Crystal record: WIr3Ru2 (P4/mmm)

This crystal was modelled from WIr3Al2 (P4/mmm) by replacing Al by Ru.

r2SCAN: meta-GGA DFT (our DFT code), gave the structure
HSE06: hybrid DFT (our DFT code), relaxed for itself
PBEsol: plane-wave DFT (our DFT code), relaxed for itself
PET-OMat-S: machine-learned potential, relaxed for itself

Computing times, on virtual CPUs of a shared AMD EPYC server
Method | k-points | One run
r2SCAN (our DFT code) | 12×12×4 | 41 s on 1 CPU
r2SCAN (VASP) | 12×12×4 | not given
PBEsol (our DFT code) | 12×12×4 | 34 s on 1 CPU
r2SCAN+SOC (VASP) | 12×12×4 | not given
rSCAN (VASP) | 12×12×4 | not given
r2SCAN-L (VASP) | 12×12×4 | not given
HSE06 (our DFT code) | 10×10×3 | 31 s on 4 CPUs
PET-OMat-S | n/a | under 1 s on 1 CPU
PBEsol+DMFT (w2dynamics) | 18×18×4 | not given
One run is the wall time to compute the 6-atom cell from scratch, at fixed geometry with those k-points, plus any analysis of its bands, orbitals and charges, which differs between methods. DMFT's k-points and times are for primitive cells, which can have fewer atoms, and one run covers its bands and all the iterations of its loop.

HSE06 tends to make a metal's bands too wide and its moments too large, so a GGA is often nearer to measurement. The density of states is a broadened average over interpolated bands, and can be 20% or more from the value at the Fermi level itself.

The crystal is tetragonal (P4/mmm). Its primitive cell in extended XYZ format, in Å:
6
Lattice="2.7188 0 0 0 2.7188 0 0 0 11.5428" pbc="T T T"
Ru 0 0 3.883
Ru 0 0 7.66
W 0 0 0
Ir 1.359 1.359 5.771
Ir 1.359 1.359 1.95
Ir 1.359 1.359 9.592

Property | r2SCAN | HSE06 | PBEsol | PET-OMat-S
Formation energy (eV/atom) | −0.087 | −0.091 | −0.090 | −0.088
Volume per atom (Å³) | 14.22 | 13.99 | 14.05 | 14.53
Bulk modulus (GPa) | 354 | 375 | 363 | 310
Density of states at E_F (states/eV per atom) | 0.84 | 0.64 | 0.86 | n/a
Shear modulus (GPa) | 218 | 242 | 221 | 193
Debye temperature from elasticity (K) | 465 | 488 | 468 | 439
Highest phonon at Γ (cm⁻¹) | n/a | 246 | 241 | 228

It has no band gap in r2SCAN, and the states at the Fermi level are mainly Ru d and Ir d. It has none in HSE06 either. Dynamical mean-field theory (PBEsol+DMFT in w2dynamics; U = 4.7 eV and J = 0.62 eV on Ru d) describes the paramagnet at 600 K. Such results depend on U and J. The paramagnet is a Fermi liquid. It has a mass enhancement of 1.1 and no large unscreened d moment.

At 0 K, PBEsol finds no imaginary vibration at the zone centre.